Tetragonal AgCuAl2S4 from first principles

This crystal was derived from AgCuIn2S4 (I-4; itself made from CuInS2 by substitution) by replacing In by Al.

ABINIT relaxed the cell in PBE, with SPMS norm-conserving pseudopotentials, a 39 Ha cutoff and 0.02 eV Gaussian smearing. That geometry also served for r2SCAN (VASP). A copy was also relaxed with the machine-learned potential PET-OMat-S and PBEsol (VASP).

Computing times, on virtual CPUs of a shared server
Method | k-points | One run
PBE (ABINIT) | 6×6×6 | 3 min on 16 CPUs
PBEsol (VASP) | 6×6×6 | not given
r2SCAN (VASP) | 6×6×6 | not given
PET-OMat-S | n/a | under 1 s on 1 CPU
One run is the wall time to compute the 8-atom cell from scratch, at fixed geometry with those k-points, plus any analysis of its bands, orbitals and charges, which differs between methods.

The formation energy's elemental references include the S8 molecule.

Property | Method and value
Band gap (eV) | r2SCAN gives 2.05, PBEsol gives 1.65
Formation energy (eV/atom) | PBE gives −0.781, PET-OMat-S gives −0.783
Volume per atom (Å³) | PBE gives 20.16, PET-OMat-S gives 20.10, PBEsol gives 19.33
Bulk modulus (GPa) | PET-OMat-S gives 73

At 0 K, PET-OMat-S finds no imaginary vibration in a supercell of 64 atoms.

data_AgCuAl2S4
_symmetry_space_group_name_H-M 'I-4'
_symmetry_Int_Tables_number 82
_cell_length_a 5.517
_cell_length_b 5.517
_cell_length_c 10.597
_cell_angle_alpha 90
_cell_angle_beta 90
_cell_angle_gamma 90
loop_
_atom_site_label
_atom_site_fract_x
_atom_site_fract_y
_atom_site_fract_z
S1 0.2656 0.2747 0.1326
Cu1 0.5 0 0.25
Ag1 0 0 0
Al1 0 0 0.5
Al2 0 0.5 0.25

Al has 4 S at 2.28 to 2.29 Å; Cu has 4 S at 2.35 Å; Ag has 4 S at 2.53 Å.